Crystal record: Ti4NbGe3 (I4/mcm)

The starting structure is a calculated one, made by putting other elements into a structure from the Materials Project or the Crystallography Open Database and relaxing it with the learned potential PET-OMat.

Our DFT code relaxed the cell in r2SCAN, with our DFT code's soft PAW datasets, plane waves to 500 eV, Gaussian smearing of 0.1 eV. That geometry also served for the hybrid HSE06 (our DFT code). A copy was also relaxed with PBEsol (our DFT code) and the machine-learned potential PET-MAD-S 1.6.

Computing times, on virtual CPUs of a shared AMD EPYC server
Method | k-points | One run
r2SCAN (our DFT code) | 7×7×7 | 1.8 min on 1 CPU
r2SCAN (VASP) | 7×7×7 | not given
PBEsol (our DFT code) | 7×7×7 | 64 s on 1 CPU
r2SCAN (our DFT code, second run) | 7×7×7 | 66 s on 1 CPU
HSE06 (our DFT code) | 7×7×7 | 76 s on 16 CPUs
HISS (our DFT code) | 7×7×7 | 94 s on 16 CPUs
PET-MAD-S 1.6 | n/a | under 1 s on 1 CPU
One run is the wall time to compute the 16-atom cell from scratch, at fixed geometry with those k-points, plus any analysis of its bands, orbitals and charges, which differs between methods.

HSE06 tends to make a metal's bands too wide and its moments too large, so a GGA is often nearer to measurement. The density of states is a broadened average over interpolated bands, and can be 20% or more from the value at the Fermi level itself.

Tetragonal, I4/mcm (No. 140), with a = 10.031 Å, c = 5.128 Å
Ti 16k (0.0764, 0.2207, 0)
Ge 4a (0, 0, 1/4), 8h (0.3341, 0.1659, 0)
Nb 4b (0, 1/2, 1/4)

Formation energy (eV/atom): r2SCAN gives −0.687, PBEsol gives −0.702, PET-MAD-S 1.6 gives −0.700
Volume per atom (Å³): r2SCAN gives 16.12, PBEsol gives 15.74, PET-MAD-S 1.6 gives 16.18
Bulk modulus (GPa): PBEsol gives 151, PET-MAD-S 1.6 gives 124
Density of states within 0.4 eV of E_F (states/eV per atom): r2SCAN gives 0.78, HSE06 gives 0.54, PBEsol gives 0.87
Highest phonon at Γ (cm⁻¹): PBEsol gives 319, PET-MAD-S 1.6 gives 297

It has no band gap in r2SCAN, and the states at the Fermi level are mainly Ti d. It has none in HSE06 or HISS either.

At 0 K, PBEsol finds no imaginary vibration at the zone centre.